Relaxed structures: Ga2Al2AsSb3

One point defect at a time was put into Ga2Al2AsSb3: Ga-on-Al antisite (next to 1 As and 3 Sb); Al vacancy (next to 2 As and 2 Sb). The perfect cell has 32 atoms. Its lattice was held, and the atoms relaxed.

Ga2Al2AsSb3 (P1), relaxed in r2SCAN (VASP):
32
Lattice="-5.7789 -2.1358 -7.2669 -7.0734 6.4073 0.0082 8.3679 2.1358 -7.2833" pbc="T T T"
Al -1.325 4.272 -12.848
Sb 1.289 0.002 -12.321
Ga 1.891 2.137 -10.91
Ga -5.183 4.273 -10.902
Sb 4.495 2.133 -10.458
Sb -2.578 -0.003 -10.449
Sb -2.578 4.269 -10.449
Ga -1.972 2.132 -8.993
Ga -9.045 4.268 -8.984
Ga -1.972 6.403 -8.993
Sb 0.66 2.137 -8.598
Sb -6.413 4.273 -8.59
Sb 0.66 6.409 -8.598
Al -5.619 2.137 -7.252
Al 1.455 4.273 -7.26
Al -5.619 6.408 -7.252
Al -12.692 4.273 -7.243
As -3.187 2.136 -6.807
As -10.261 4.272 -6.799
As 3.886 4.272 -6.815
As -3.187 6.408 -6.807
Al -2.619 0 -5.573
Al 4.454 2.136 -5.581
Al -2.619 4.272 -5.573
Sb -0.005 0.002 -5.046
Sb -7.079 2.138 -5.037
Sb -0.005 4.273 -5.046
Ga 0.596 2.137 -3.635
Ga -6.477 4.273 -3.627
Sb -3.873 4.269 -3.174
Ga -3.267 2.132 -1.717
Sb -0.635 2.137 -1.323

Ga2Al2AsSb3 (P1), relaxed in PBEsol (VASP):
32
Lattice="-5.7644 -2.1321 -7.245 -7.057 6.3962 0.0093 8.3497 2.1321 -7.2636" pbc="T T T"
Al -1.319 4.264 -12.809
Sb 1.291 0.001 -12.283
Ga 1.886 2.132 -10.878
Ga -5.171 4.264 -10.869
Sb -2.573 0 -10.417
Sb 4.484 2.132 -10.427
Sb -2.573 4.264 -10.417
Ga -1.968 2.131 -8.969
Ga -9.025 4.263 -8.96
Ga -1.968 6.395 -8.969
Sb 0.654 2.133 -8.575
Sb -6.403 4.265 -8.566
Sb 0.654 6.397 -8.575
Al -5.604 2.132 -7.231
Al -12.661 4.264 -7.222
Al 1.453 4.264 -7.241
Al -5.604 6.396 -7.231
As -3.172 2.132 -6.789
As -10.229 4.264 -6.779
As 3.885 4.264 -6.798
As -3.172 6.396 -6.789
Al -2.612 0 -5.554
Al 4.445 2.132 -5.564
Al -2.612 4.264 -5.554
Sb -0.002 0.001 -5.029
Sb -7.059 2.133 -5.02
Sb -0.002 4.265 -5.029
Ga 0.594 2.132 -3.624
Ga -6.463 4.264 -3.614
Sb -3.865 4.264 -3.163
Ga -3.26 2.131 -1.715
Sb -0.639 2.133 -1.321

A neutral Ga-on-Al antisite (next to 1 As and 3 Sb) in Ga2Al2AsSb3 (P1), 32-atom cell, relaxed in r2SCAN (VASP):
32
Lattice="-5.7789 -2.1358 -7.2669 -7.0734 6.4073 0.0082 8.3679 2.1358 -7.2833" pbc="T T T"
Al -1.329 4.275 -12.85
Sb 1.294 0.002 -12.326
Ga 1.892 2.137 -10.915
Ga -5.18 4.274 -10.904
Sb 4.496 2.135 -10.458
Sb -2.575 -0.004 -10.45
Sb -2.576 4.272 -10.449
Ga -1.973 2.132 -8.994
Ga -9.049 4.268 -8.979
Ga -1.968 6.407 -8.991
Sb 0.66 2.138 -8.602
Sb -6.414 4.271 -8.592
Sb 0.664 6.412 -8.595
Al 1.456 4.272 -7.257
Al -5.619 6.408 -7.253
Al -5.617 2.136 -7.248
Ga -12.71 4.272 -7.248
As -3.185 2.137 -6.806
As -10.272 4.272 -6.8
As 3.887 4.272 -6.815
As -3.187 6.408 -6.807
Al -2.623 -0.002 -5.576
Al 4.456 2.136 -5.584
Al -2.618 4.273 -5.572
Sb -0.007 -0.001 -5.048
Sb -7.081 2.141 -5.036
Sb -0.004 4.271 -5.042
Ga 0.598 2.131 -3.633
Ga -6.474 4.275 -3.624
Sb -3.869 4.27 -3.173
Ga -3.264 2.131 -1.716
Sb -0.63 2.133 -1.32

A neutral Ga-on-Al antisite (next to 1 As and 3 Sb) in Ga2Al2AsSb3 (P1), 32-atom cell, relaxed in PBEsol (VASP):
32
Lattice="-5.7644 -2.1321 -7.245 -7.057 6.3962 0.0093 8.3497 2.1321 -7.2636" pbc="T T T"
Al -1.324 4.267 -12.811
Sb 1.298 0.001 -12.291
Ga 1.888 2.133 -10.884
Ga -5.167 4.266 -10.871
Sb -2.57 -0.002 -10.417
Sb 4.485 2.133 -10.427
Sb -2.569 4.265 -10.415
Ga -1.968 2.13 -8.969
Ga -9.032 4.263 -8.953
Ga -1.963 6.399 -8.967
Sb 0.655 2.134 -8.579
Sb -6.406 4.263 -8.569
Sb 0.659 6.403 -8.57
Al -5.602 2.133 -7.228
Ga -12.681 4.265 -7.227
Al 1.455 4.265 -7.238
Al -5.604 6.395 -7.234
As -3.17 2.133 -6.787
As -10.249 4.264 -6.781
As 3.887 4.264 -6.797
As -3.172 6.396 -6.789
Al -2.616 -0.004 -5.556
Al 4.448 2.131 -5.565
Al -2.61 4.265 -5.553
Sb -0.003 -0.002 -5.032
Sb -7.062 2.138 -5.019
Sb 0 4.263 -5.026
Ga 0.595 2.126 -3.622
Ga -6.46 4.267 -3.611
Sb -3.861 4.264 -3.161
Ga -3.255 2.129 -1.712
Sb -0.632 2.127 -1.316

A neutral Al vacancy (next to 2 As and 2 Sb) in Ga2Al2AsSb3 (P1), 32-atom cell, relaxed in r2SCAN (VASP):
31
Lattice="-5.7789 -2.1358 -7.2669 -7.0734 6.4073 0.0082 8.3679 2.1358 -7.2833" pbc="T T T"
Al -1.34 4.269 -12.832
Sb 1.261 0.013 -12.301
Ga 1.923 2.151 -10.893
Ga -5.239 4.241 -10.894
Sb -2.595 -0.012 -10.495
Sb 4.529 2.169 -10.494
Sb -2.6 4.255 -10.434
Ga -9.051 4.22 -9.003
Ga -2.019 6.451 -8.96
Ga -2.03 2.086 -8.944
Sb 0.632 2.119 -8.602
Sb 0.665 6.398 -8.644
Sb -6.397 4.291 -8.538
Al -5.507 2.116 -7.232
Al -12.694 4.246 -7.222
Al 1.326 4.269 -7.196
Al -5.483 6.434 -7.212
As -10.26 4.234 -6.811
As 3.797 4.315 -6.809
As -3.103 2.138 -6.749
As -3.075 6.387 -6.741
Al 4.413 2.154 -5.664
Al -2.62 -0.014 -5.65
Sb 0.02 -0.015 -5.052
Sb -7.057 2.146 -5.048
Sb -0.325 4.279 -5.009
Ga 0.547 2.172 -3.647
Ga -6.311 4.269 -3.641
Sb -3.641 4.273 -3.351
Ga -3.311 2.206 -1.719
Sb -0.661 2.12 -1.302

A neutral Al vacancy (next to 2 As and 2 Sb) in Ga2Al2AsSb3 (P1), 32-atom cell, relaxed in PBEsol (VASP):
31
Lattice="-5.7644 -2.1321 -7.245 -7.057 6.3962 0.0093 8.3497 2.1321 -7.2636" pbc="T T T"
Al -1.333 4.262 -12.79
Sb 1.262 0.01 -12.258
Ga 1.929 2.15 -10.857
Ga -5.232 4.202 -10.878
Sb -2.599 -0.001 -10.467
Sb 4.532 2.162 -10.453
Sb -2.599 4.24 -10.398
Ga -9.034 4.209 -9
Ga -2.026 2.079 -8.899
Ga -2.023 6.43 -8.92
Sb 0.635 2.106 -8.572
Sb 0.66 6.377 -8.625
Sb -6.385 4.284 -8.517
Al -5.469 2.117 -7.21
Al -12.668 4.237 -7.203
Al 1.303 4.259 -7.151
Al -5.443 6.415 -7.182
As -10.228 4.229 -6.803
As 3.784 4.306 -6.797
As -3.059 2.201 -6.677
As -3.027 6.309 -6.668
Al 4.403 2.143 -5.652
Al -2.614 -0.005 -5.637
Sb 0.027 -0.013 -5.034
Sb -7.031 2.145 -5.035
Sb -0.444 4.276 -5.026
Ga 0.531 2.203 -3.66
Ga -6.279 4.262 -3.627
Sb -3.599 4.268 -3.401
Ga -3.307 2.223 -1.724
Sb -0.66 2.125 -1.306
